Relaxed structures: Ca2AgZn3Sn4

In Ca2AgZn3Sn4, one Sn atom in 12 (site 3 of 3) was replaced by Ge or Bi. All runs used one cell of 30 atoms, in which the atoms and the lattice relaxed.

Ca2AgZn3Sn4 (C222), relaxed in PBEsol:
{"group": "C222", "cell": {"a": 6.32, "b": 6.345, "c": 11.484}, "sites": [["Ag", "2a", 0, 0, 0], ["Ca", "4k", 0.25, 0.25, 0.7634], ["Sn", "2c", 0, 0.5, 0.5], ["Sn", "2d", 0, 0, 0.5], ["Sn", "4k", 0.25, 0.25, 0.1371], ["Zn", "2b", 0, 0.5, 0], ["Zn", "4k", 0.25, 0.25, 0.3589]]}

Ge substituting for Sn (site 3 of 3) in Ca2AgZn3Sn4 (C222), 1 in 12, relaxed in PBEsol:
30
Lattice="4.441 -4.4621 0 -4.4825 -8.9652 0 0 0 -11.3929" pbc="T T T"
Zn 2.207 -6.707 -11.377
Ag -0.014 -4.476 -11.381
Sn -2.255 -8.958 -9.874
Sn 2.171 -8.965 -9.845
Sn 2.243 -4.449 -9.845
Ca -0.015 -6.704 -8.735
Ca -0.013 -2.248 -8.735
Ca -0.035 -11.189 -8.634
Zn -2.255 -8.958 -7.315
Zn 2.176 -8.96 -7.303
Zn 2.238 -4.453 -7.303
Sn -2.262 -11.192 -5.672
Sn -4.476 -8.966 -5.656
Sn -0.034 -8.951 -5.656
Sn -2.249 -6.724 -5.672
Sn 2.207 -6.707 -5.705
Sn -0.014 -4.476 -5.703
Zn -0.001 -6.689 -4.052
Zn -0.026 -2.262 -4.052
Zn -0.035 -11.189 -4.022
Ca -2.255 -8.958 -2.665
Ca 2.174 -8.974 -2.658
Ca 2.239 -4.439 -2.658
Ge -0.035 -11.189 -1.643
Sn -0.059 -6.748 -1.504
Sn 0.031 -2.203 -1.504
Ag -0.044 -13.26 -0.086
Zn -2.095 -11.195 -0.08
Ag -0.025 -9.119 -0.086
Zn -2.415 -6.722 -0.08

Ge substituting for Sn (site 3 of 3) in Ca2AgZn3Sn4 (C222), 1 in 12, relaxed in r2SCAN:
30
Lattice="4.4751 -4.5002 0 -4.5164 -9.0413 0 0 0 -11.4669" pbc="T T T"
Zn 2.224 -6.764 -11.452
Ag -0.014 -4.514 -11.455
Sn -2.272 -9.035 -9.928
Sn 2.187 -9.04 -9.903
Sn 2.261 -4.488 -9.903
Ca -0.016 -6.76 -8.783
Ca -0.011 -2.268 -8.783
Ca -0.034 -11.285 -8.683
Zn -2.272 -9.035 -7.353
Zn 2.193 -9.036 -7.343
Zn 2.254 -4.492 -7.343
Sn -2.277 -11.288 -5.71
Sn -4.51 -9.04 -5.692
Sn -0.034 -9.029 -5.692
Sn -2.267 -6.781 -5.71
Sn 2.224 -6.764 -5.743
Sn -0.014 -4.514 -5.74
Zn -0.003 -6.748 -4.09
Zn -0.025 -2.28 -4.09
Zn -0.034 -11.285 -4.049
Ca 2.187 -9.053 -2.684
Ca -2.272 -9.035 -2.684
Ca 2.26 -4.475 -2.684
Ge -0.034 -11.285 -1.655
Sn -0.055 -6.801 -1.527
Sn 0.028 -2.227 -1.527
Ag -0.043 -13.377 -0.086
Zn -2.116 -11.289 -0.08
Ag -0.026 -9.192 -0.086
Zn -2.428 -6.78 -0.08

Bi substituting for Sn (site 3 of 3) in Ca2AgZn3Sn4 (C222), 1 in 12, relaxed in PBEsol:
30
Lattice="4.5082 -4.4985 0 -4.5015 -8.9903 0 0 0 -11.4873" pbc="T T T"
Ag 0.003 -8.828 -11.413
Zn -2.061 -6.741 -11.408
Zn 2.065 -2.252 -11.408
Ag 0.001 -0.165 -11.413
Sn -2.249 -8.991 -9.883
Sn -2.234 -4.492 -9.913
Sn 2.239 -4.501 -9.913
Ca 0.006 -11.241 -8.774
Ca 0.025 -6.739 -8.715
Ca -0.021 -2.254 -8.715
Zn -2.247 -4.512 -7.364
Zn 2.252 -4.48 -7.364
Zn -2.249 -8.991 -7.341
Sn 0.011 -8.997 -5.76
Sn 2.256 -6.746 -5.777
Sn 0.002 -4.496 -5.762
Sn 4.502 -4.494 -5.76
Sn -2.248 -6.745 -5.743
Sn 2.252 -2.247 -5.743
Zn 0.006 -11.241 -4.158
Zn 0.012 -6.75 -4.177
Zn -0.007 -2.242 -4.177
Ca -2.249 -8.991 -2.75
Ca -2.238 -4.486 -2.768
Ca 2.242 -4.507 -2.768
Sn 0.038 -6.716 -1.644
Sn -0.033 -2.277 -1.644
Bi 0.006 -11.241 -1.5
Zn 2.256 -6.746 -0.016
Ag 0.002 -4.496 -0.024

Bi substituting for Sn (site 3 of 3) in Ca2AgZn3Sn4 (C222), 1 in 12, relaxed in r2SCAN:
30
Lattice="4.5457 -4.5361 0 -4.5433 -9.0697 0 0 0 -11.5664" pbc="T T T"
Ag 0.004 -8.901 -11.484
Zn -2.076 -6.799 -11.48
Zn 2.078 -2.272 -11.48
Ag -0.003 -0.17 -11.484
Sn -2.251 -4.532 -9.974
Sn 2.253 -4.538 -9.974
Sn -2.271 -9.07 -9.949
Ca 0.002 -11.338 -8.828
Ca 0.026 -6.798 -8.765
Ca -0.024 -2.272 -8.765
Zn -2.271 -9.07 -7.389
Zn -2.264 -4.548 -7.407
Zn 2.265 -4.523 -7.407
Sn 0.008 -9.073 -5.804
Sn -2.268 -6.804 -5.789
Sn 2.274 -6.803 -5.809
Sn 0.001 -4.535 -5.797
Sn 4.539 -4.534 -5.804
Sn 2.27 -2.266 -5.789
Zn 0.002 -11.338 -4.211
Zn 0.005 -6.812 -4.211
Zn -0.003 -2.259 -4.211
Ca -2.271 -9.07 -2.773
Ca -2.257 -4.524 -2.784
Ca 2.259 -4.546 -2.784
Sn 0.031 -6.778 -1.66
Sn -0.03 -2.293 -1.66
Bi 0.002 -11.338 -1.54
Zn 2.274 -6.803 -0.021
Ag 0.001 -4.535 -0.029
